Trigonal In2PbZnCl6 from first principles

In2PbZnCl6 was built from In2PbMnCl6 (R-3) by replacing Mn by Zn.

How was it computed?
We optimised the atoms and lattice with plane-wave r2SCAN in VASP, keeping the symmetry. We then ran the hybrid HSE06 (VASP) on the result. For comparison we relaxed it with PBEsol (VASP).

Computing times, on virtual CPUs of a shared Intel Xeon server
Method | k-points | One run
r2SCAN (VASP) | 5×5×5 | not given
r2SCAN (GPAW) | 5×5×5 | 12 min on 8 CPUs
PBEsol (VASP) | 5×5×5 | not given
MS2 (GPAW) | 5×5×5 | 8.9 min on 8 CPUs
TASK (GPAW) | 5×5×5 | 3.7 min on 6 CPUs
r2SCANh (VASP) | 3×3×3 | not given
HSE06 (VASP) | 3×3×3 | not given
HSE06+BSE (VASP) | 4×4×4 | not given
One run is the wall time to compute the 10-atom cell from scratch, at fixed geometry with those k-points, plus any analysis of its bands, orbitals and charges, which differs between methods. The time of a method with +BSE in its name includes its semilocal bands and screening, but not the run whose gap it borrows.

Spin-orbit coupling is left out of the properties listed below, though the crystal holds Pb.

Where are the atoms?
The crystal is trigonal (R-3). Its primitive cell in JSON:
{"lattice_angstrom": [[3.7924, 2.1895, 5.6714], [-3.7924, 2.1895, 5.6714], [0.0, -4.3791, 5.6714]], "species": ["Cl", "Cl", "Cl", "Cl", "Cl", "Cl", "Zn", "In", "In", "Pb"], "fractional": [[0.2921, 0.6582, 0.8036], [0.7079, 0.3418, 0.1964], [0.8036, 0.2921, 0.6582], [0.1964, 0.7079, 0.3418], [0.6582, 0.8036, 0.2921], [0.3418, 0.1964, 0.7079], [0.5, 0.5, 0.5], [0.2718, 0.2718, 0.2718], [0.7282, 0.7282, 0.7282], [0.0, 0.0, 0.0]]}

What does the calculation predict?
Property | r2SCAN | HSE06 | PBEsol
Band gap (eV) | 2.91 | 3.44 | 2.35
Formation energy (eV/atom) | −1.158 | n/a | −0.976
Volume per atom (Å³) | 28.26 | n/a | 27.32
Harmonic-mean electron mass (m_e) | n/a | n/a | 0.461

In r2SCAN the gap is nearly direct; the valence edge is mainly Cl p and In s; the conduction edge is mainly Pb p and Zn s. Excitons were added by the Bethe-Salpeter equation (HSE06+BSE, in VASP), on r2SCAN bands moved rigidly to the gap of HSE06. The equation's k-mesh and limited bands can put its refractive index 5% off, or 10% near the absorption edge. HSE06's gap is often 1 to 3 eV too narrow in a wide-gap crystal, and about 1 eV in a thin film, which puts the excitons too low by as much, and an index up to 15% too high. In HSE06+BSE, the mean refractive index at 589 nm is 2.37.

What is known of its stability?
At 0 K, the machine-learned potential MACE-MPA-0 finds no imaginary vibration in a supercell of 80 atoms.